Relaxed structures: InAl2N3

Biaxial strain was applied to InAl2N3 in the (010) plane. Positive strain is tensile. Indices refer to the conventional cell of the ordered crystal (Imm2). The atoms and the rest of the lattice relaxed, so that the only stress is the imposed one.

InAl2N3 (Imm2), relaxed in GAM (VASP):
{"group": "Imm2", "cell": {"a": 3.244, "b": 9.81, "c": 4.626}, "sites": [["Al", "4d", 0, 0.1705, 0.0017], ["In", "2b", 0, 0.5, 0.0023], ["N", "2a", 0, 0, 0.1936], ["N", "4d", 0, 0.3159, 0.2753]]}

InAl2N3 (Imm2), relaxed in vdW-DF-cx (VASP):
{"group": "Imm2", "cell": {"a": 3.221, "b": 9.743, "c": 4.588}, "sites": [["Al", "4d", 0, 0.1704, 0.9991], ["In", "2b", 0, 0.5, 0.9966], ["N", "2a", 0, 0, 0.8037], ["N", "4d", 0, 0.3169, 0.7258]]}

InAl2N3 (Imm2), -0.5% biaxial strain in the (010) plane, relaxed in r2SCAN (VASP):
{"group": "Imm2", "cell": {"a": 3.195, "b": 9.743, "c": 4.556}, "sites": [["Al", "4d", 0, 0.1704, 0.0016], ["In", "2b", 0, 0.5, 0.0044], ["N", "2a", 0, 0, 0.1944], ["N", "4d", 0, 0.3166, 0.274]]}

InAl2N3 (Imm2), -0.5% biaxial strain in the (010) plane, relaxed in PBEsol (Quantum ESPRESSO):
{"group": "Imm2", "cell": {"a": 3.199, "b": 9.743, "c": 4.551}, "sites": [["Al", "4d", 0, 0.1702, 0.9987], ["In", "2b", 0, 0.5, 0.9957], ["N", "2a", 0, 0, 0.8026], ["N", "4d", 0, 0.3176, 0.7272]]}

InAl2N3 (Imm2), -0.5% biaxial strain in the (010) plane, relaxed in GAM (VASP):
{"group": "Imm2", "cell": {"a": 3.228, "b": 9.834, "c": 4.603}, "sites": [["Al", "4d", 0, 0.1704, 0.9981], ["In", "2b", 0, 0.5, 0.9965], ["N", "2a", 0, 0, 0.8072], ["N", "4d", 0, 0.3159, 0.725]]}

InAl2N3 (Imm2), -0.5% biaxial strain in the (010) plane, relaxed in vdW-DF-cx (VASP):
{"group": "Imm2", "cell": {"a": 3.205, "b": 9.772, "c": 4.565}, "sites": [["Al", "4d", 0, 0.1703, 0.9987], ["In", "2b", 0, 0.5, 0.9953], ["N", "2a", 0, 0, 0.8047], ["N", "4d", 0, 0.3169, 0.7263]]}

InAl2N3 (Imm2), +0.5% biaxial strain in the (010) plane, relaxed in r2SCAN (VASP):
{"group": "Imm2", "cell": {"a": 3.227, "b": 9.69, "c": 4.601}, "sites": [["Al", "4d", 0, 0.1705, 0.999], ["In", "2b", 0, 0.5, 0.998], ["N", "2a", 0, 0, 0.8038], ["N", "4d", 0, 0.3167, 0.7251]]}

InAl2N3 (Imm2), +0.5% biaxial strain in the (010) plane, relaxed in PBEsol (Quantum ESPRESSO):
{"group": "Imm2", "cell": {"a": 3.231, "b": 9.686, "c": 4.597}, "sites": [["Al", "4d", 0, 0.1703, 0.9994], ["In", "2b", 0, 0.5, 0.9981], ["N", "2a", 0, 0, 0.8006], ["N", "4d", 0, 0.3176, 0.7262]]}

InAl2N3 (Imm2), +0.5% biaxial strain in the (010) plane, relaxed in GAM (VASP):
{"group": "Imm2", "cell": {"a": 3.26, "b": 9.788, "c": 4.649}, "sites": [["Al", "4d", 0, 0.1705, 0.0016], ["In", "2b", 0, 0.5, 0.0012], ["N", "2a", 0, 0, 0.1944], ["N", "4d", 0, 0.316, 0.2756]]}

InAl2N3 (Imm2), +0.5% biaxial strain in the (010) plane, relaxed in vdW-DF-cx (VASP):
{"group": "Imm2", "cell": {"a": 3.237, "b": 9.716, "c": 4.611}, "sites": [["Al", "4d", 0, 0.1704, 0.9994], ["In", "2b", 0, 0.5, 0.9978], ["N", "2a", 0, 0, 0.8028], ["N", "4d", 0, 0.3169, 0.7253]]}

InAl2N3 (Imm2), +1% biaxial strain in the (010) plane, relaxed in r2SCAN (VASP):
{"group": "Imm2", "cell": {"a": 3.243, "b": 9.665, "c": 4.624}, "sites": [["Al", "4d", 0, 0.1705, 0.0007], ["In", "2b", 0, 0.5, 0.0009], ["N", "2a", 0, 0, 0.1971], ["N", "4d", 0, 0.3167, 0.2753]]}

InAl2N3 (Imm2), +1% biaxial strain in the (010) plane, relaxed in PBEsol (Quantum ESPRESSO):
{"group": "Imm2", "cell": {"a": 3.247, "b": 9.66, "c": 4.62}, "sites": [["Al", "4d", 0, 0.1703, 0.9997], ["In", "2b", 0, 0.5, 0.9993], ["N", "2a", 0, 0, 0.7998], ["N", "4d", 0, 0.3176, 0.7258]]}

InAl2N3 (Imm2), +1% biaxial strain in the (010) plane, relaxed in GAM (VASP):
{"group": "Imm2", "cell": {"a": 3.276, "b": 9.767, "c": 4.672}, "sites": [["Al", "4d", 0, 0.1705, 0.9985], ["In", "2b", 0, 0.5, 0.9998], ["N", "2a", 0, 0, 0.8049], ["N", "4d", 0, 0.316, 0.7242]]}

InAl2N3 (Imm2), +1% biaxial strain in the (010) plane, relaxed in vdW-DF-cx (VASP):
{"group": "Imm2", "cell": {"a": 3.253, "b": 9.689, "c": 4.634}, "sites": [["Al", "4d", 0, 0.1705, 0.9997], ["In", "2b", 0, 0.5, 0.9989], ["N", "2a", 0, 0, 0.8019], ["N", "4d", 0, 0.3169, 0.7249]]}

InAl2N3 (Imm2), +1% biaxial strain in the (010) plane, other dimensions held, relaxed in r2SCAN (VASP):
{"group": "Imm2", "cell": {"a": 3.243, "b": 9.716, "c": 4.624}, "sites": [["Al", "4d", 0, 0.1704, 0.001], ["In", "2b", 0, 0.5, 0.0014], ["N", "2a", 0, 0, 0.1966], ["N", "4d", 0, 0.3167, 0.2749]]}

InAl2N3 (Imm2), +1% biaxial strain in the (010) plane, other dimensions held, relaxed in PBEsol (Quantum ESPRESSO):
{"group": "Imm2", "cell": {"a": 3.247, "b": 9.714, "c": 4.62}, "sites": [["Al", "4d", 0, 0.1703, 0.9994], ["In", "2b", 0, 0.5, 0.9987], ["N", "2a", 0, 0, 0.8003], ["N", "4d", 0, 0.3177, 0.7262]]}

InAl2N3 (Imm2), +1% biaxial strain in the (010) plane, other dimensions held, relaxed in GAM (VASP):
{"group": "Imm2", "cell": {"a": 3.276, "b": 9.81, "c": 4.672}, "sites": [["Al", "4d", 0, 0.1705, 0.9983], ["In", "2b", 0, 0.5, 0.9994], ["N", "2a", 0, 0, 0.8052], ["N", "4d", 0, 0.316, 0.7244]]}

InAl2N3 (Imm2), +1% biaxial strain in the (010) plane, other dimensions held, relaxed in vdW-DF-cx (VASP):
{"group": "Imm2", "cell": {"a": 3.253, "b": 9.743, "c": 4.634}, "sites": [["Al", "4d", 0, 0.1704, 0.9994], ["In", "2b", 0, 0.5, 0.9983], ["N", "2a", 0, 0, 0.8024], ["N", "4d", 0, 0.317, 0.7253]]}
